Trigonal SnPbSi2Ge4 from first principles

SnPbSi2Ge4 was derived from SnSiGe2 (P3m1; itself made from Ge by substitution) by making a 1 + 1 superlattice of Sn and Pb (0001) planes.

How was it computed?
We optimised the atoms and lattice with plane-wave PBEsol in VASP, keeping the symmetry. For comparison we relaxed it with the machine-learned potential PET-OMAD-S.

Computing times, on virtual CPUs of a shared server
Method | k-points | One run
PBEsol (VASP) | 7×7×2 | not given
SCAN (GPAW) | 7×7×2 | 3.5 min on 2 CPUs
HSE06 (VASP) | 4×4×1 | not given
PET-OMAD-S | n/a | under 1 s on 1 CPU
One run is the wall time to compute the 8-atom cell from scratch, at fixed geometry with those k-points, plus any analysis of its bands, orbitals and charges, which differs between methods.

What does the calculation predict?
Property | Method and value
Formation energy (eV/atom) | PBEsol gives 0.185, PET-OMAD-S gives 0.169
Volume per atom (Å³) | PBEsol gives 25.45, PET-OMAD-S gives 25.48
Bulk modulus (GPa) | PET-OMAD-S gives 57

It has no band gap in PBEsol.

What is known of its stability?
At 0 K, PET-OMAD-S finds no imaginary vibration in a supercell of 32 atoms. In PBEsol it is unstable against its elements.

Where are the atoms?
The crystal is trigonal (P3m1). Its primitive cell in POSCAR format:
SnPbSi2Ge4
1.0
4.1474 0 0
-2.0737 3.5917 0
0 0 13.6681
Si Ge Pb Sn
2 4 1 1
Direct
0 0 0.4629
0 0 0.9563
0.3333 0.6667 0.2301
0.3333 0.6667 0.7239
0 0 0.2857
0 0 0.7799
0.3333 0.6667 0.0315
0.3333 0.6667 0.5298